Computed properties of ZrTaSi2O7 (C2)

This crystal was derived from ZrVSi2O7 (C2) by replacing V by Ta.

How was it computed?
r2SCAN: meta-GGA DFT (our DFT code), gave the structure
CHGNet 0.3.0: machine-learned potential, relaxed for itself

Computing times, on virtual CPUs of a shared Intel Xeon server
Method | k-points | One run
r2SCAN (our DFT code) | 7×7×7 | 5.7 min on 1 CPU
r2SCAN (VASP) | 7×7×7 | not given
MS1 (VASP) | 7×7×7 | not given
HSE06 (our DFT code) | 7×7×7 | 4 min on 6 CPUs
CHGNet 0.3.0 | n/a | under 1 s on 1 CPU
One run is the wall time to compute the 11-atom cell from scratch, at fixed geometry with those k-points, plus any analysis of its bands, orbitals and charges, which differs between methods.

The density of states is a broadened average over interpolated bands, and can be 20% or more from the value at the Fermi level itself. A review of the runs doubts the band gap and density of states, as a missing or small moment may come from starting with too little spin, or none.

Where are the atoms?
{"space_group": "C2 (No. 5)", "abc_angstrom": [6.671, 7.885, 5.017], "angles": [90, 98.51, 90], "sites": [["O", "2b", 0, 0.7148, 0.5], ["O", "4c", 0.125, 0.1858, 0.3123], ["O", "4c", 0.2564, 0.8514, 0.2183], ["O", "4c", 0.2283, 0.5175, 0.2259], ["Si", "4c", 0.2815, 0.1879, 0.593], ["Ta", "2a", 0, 0.3466, 0], ["Zr", "2a", 0, 0.013, 0]]}

What does the calculation predict?
Property | r2SCAN | CHGNet 0.3.0
Formation energy (eV/atom) | −2.827 | n/a
Volume per atom (Å³) | 11.86 | 12.15
Density of states within 0.4 eV of E_F (states/eV per atom) | 0.25 | n/a

It has no band gap in r2SCAN, and the states at the Fermi level are mainly Ta d and Zr d. It has none in HSE06 either.

What is known of its stability?
At 0 K, CHGNet 0.3.0 finds a vibration that is very soft or unstable.